Crystal record: CrC4 (P4/mnc)

This crystal was built from CrB4 (Pnnm) by replacing B by C.

Method
The geometry is from PBEsol (our DFT code, 420 eV cutoff) under symmetry constraints. Values from the machine-learned potential PET-OMat-S and r2SCAN (our DFT code) follow a separate relaxation.

Computing times, on virtual CPUs of a shared AMD EPYC server
Method | k-points | One run
PBEsol (our DFT code) | 7×6×12 | 58 s on 1 CPU
r2SCAN (our DFT code) | 7×6×12 | 47 s on 1 CPU
SCAN+rVV10 (VASP) | 7×6×12 | not given
HSE06 (our DFT code) | 7×6×11 | 53 s on 8 CPUs
RPA@PBEsol (VASP) | n/a | not given
PET-OMat-S | n/a | under 1 s on 1 CPU
PBEsol+DMFT (w2dynamics) | 14×6×6 | not given
One run is the wall time to compute the 10-atom cell from scratch, at fixed geometry with those k-points, plus any analysis of its bands, orbitals and charges, which differs between methods. The RPA's time for a cell covers about twenty starts of its program, on the primitive cell and several k-meshes, which count as one run. DMFT's k-points and times are for primitive cells, which can have fewer atoms, and one run covers its bands and all the iterations of its loop.

An atom moved by 1.0 Å as the cell relaxed, so its bonds may not be those that it was built with. The cell's proportions changed by 43% as it relaxed. A machine-learned potential finds that this structure, once disturbed, distorts and gains at least 114 meV per atom. PBEsol: This metal's shear constants change too much with the k-mesh or smearing to give. The formation energy's elemental references include diamond-cubic C. Bulk CrC4 was computed with parallel spins. At its relaxed geometry under PBEsol, the lower of two antiparallel starts ends about 40 meV per magnetic atom higher, and no other order was tried.

Properties
Property | PBEsol | PET-OMat-S | r2SCAN
Formation energy (eV/atom) | 0.905 | 0.817 | 0.790
Spin moment per atom (μB) | 0.47 | n/a | 0.54
Volume per atom (Å³) | 9.12 | 9.24 | 9.63
Bulk modulus (GPa) | 107 | 124 | n/a

It has no band gap in PBEsol, and the states at the Fermi level are mainly Cr d and C p. Dynamical mean-field theory (PBEsol+DMFT in w2dynamics; U = 4.5 eV and J = 0.7 eV on Cr d) describes the paramagnet at 600 K. Such results depend on U and J. The paramagnet is a bad metal, in which d electrons of Cr scatter too strongly to form quasiparticles, so it has no mass enhancement. It has unscreened d moments of up to 2.2 μB.

Stability
At 0 K, PBEsol finds it unstable, with imaginary vibration at the zone centre (down to 205i cm⁻¹). The hybrid HSE06 in our DFT code relaxes the crystal into a higher symmetry, or very nearly so. In PBEsol it is unstable against its elements. The RPA's numerical error is about 5 meV per atom in a crystal with a clear gap and 15 in one without (40 in a magnetic metal), or at times three times that, so it doesn't resolve smaller differences. Its formation energies count from magnetic elements whose own energies can be 0.1 to 0.2 eV per atom off. In RPA@PBEsol (VASP), at the PBEsol geometry and so with some strain energy, this crystal's formation energy from the elements is 0.969 eV/atom.

Structure
The crystal is tetragonal (P4/mnc). Its primitive cell in fractional coordinates:
a, b, c = 5.999, 5.999, 2.533 Å; α, β, γ = 90°, 90°, 90°
C 0.2922 0.2672 0
C 0.7078 0.7328 0
C 0.7922 0.2328 0.5
C 0.2078 0.7672 0.5
C 0.2672 0.7078 0
C 0.7328 0.2922 0
C 0.7672 0.7922 0.5
C 0.2328 0.2078 0.5
Cr 0 0 0
Cr 0.5 0.5 0.5